Relaxed structures: Mg2CoSn

In Mg2CoSn, every Mg atom was replaced by Zn, Ag, Cd or In. Each began in the structure of Mg2CoSn, and the atoms and the lattice relaxed within its symmetry.

Mg2CoSn (P63/mmc), relaxed in HSE12s:
{"group": "P6_3/mmc", "cell": {"a": 4.375, "c": 8.528}, "sites": [["Co", "2c", "1/3", "2/3", 0.25], ["Mg", "4f", "1/3", "2/3", 0.5762], ["Sn", "2b", 0, 0, 0.25]]}

Zn2CoSn (P63/mmc), unstable to distortion according to a learned potential, relaxed in HSE06:
{"group": "P6_3/mmc", "cell": {"a": 4.235, "c": 8.047}, "sites": [["Co", "2c", "1/3", "2/3", 0.25], ["Sn", "2b", 0, 0, 0.25], ["Zn", "4f", "1/3", "2/3", 0.5634]]}

Ag2CoSn (P63/mmc), spin-polarized, relaxed in r2SCAN (doubtful):
{"group": "P6_3/mmc", "cell": {"a": 4.426, "c": 8.393}, "sites": [["Ag", "4f", "1/3", "2/3", 0.5774], ["Co", "2c", "1/3", "2/3", 0.25], ["Sn", "2b", 0, 0, 0.25]]}

Ag2CoSn (P63/mmc), spin-polarized, relaxed in HSE06 (doubtful):
{"group": "P6_3/mmc", "cell": {"a": 4.489, "c": 8.502}, "sites": [["Ag", "4f", "1/3", "2/3", 0.5794], ["Co", "2c", "1/3", "2/3", 0.25], ["Sn", "2b", 0, 0, 0.25]]}

Cd2CoSn (P63/mmc), relaxed in HSE06:
{"group": "P6_3/mmc", "cell": {"a": 4.404, "c": 8.871}, "sites": [["Cd", "4f", "1/3", "2/3", 0.5703], ["Co", "2c", "1/3", "2/3", 0.25], ["Sn", "2b", 0, 0, 0.25]]}

Ag2CoSn (P63/mmc), held on the lattice of Mg2CoSn, spin-polarized, relaxed in PBEsol:
{"group": "P6_3/mmc", "cell": {"a": 4.383, "c": 8.587}, "sites": [["Ag", "4f", "1/3", "2/3", 0.5767], ["Co", "2c", "1/3", "2/3", 0.25], ["Sn", "2b", 0, 0, 0.25]]}

Ag2CoSn (P63/mmc), held on the lattice of Mg2CoSn, spin-polarized, relaxed in r2SCAN (doubtful):
{"group": "P6_3/mmc", "cell": {"a": 4.391, "c": 8.657}, "sites": [["Ag", "4f", "1/3", "2/3", 0.5772], ["Co", "2c", "1/3", "2/3", 0.25], ["Sn", "2b", 0, 0, 0.25]]}

Ag2CoSn (P63/mmc), held on the lattice of Mg2CoSn, spin-polarized, relaxed in HSE06 (doubtful):
{"group": "P6_3/mmc", "cell": {"a": 4.384, "c": 8.576}, "sites": [["Ag", "4f", "1/3", "2/3", 0.5786], ["Co", "2c", "1/3", "2/3", 0.25], ["Sn", "2b", 0, 0, 0.25]]}
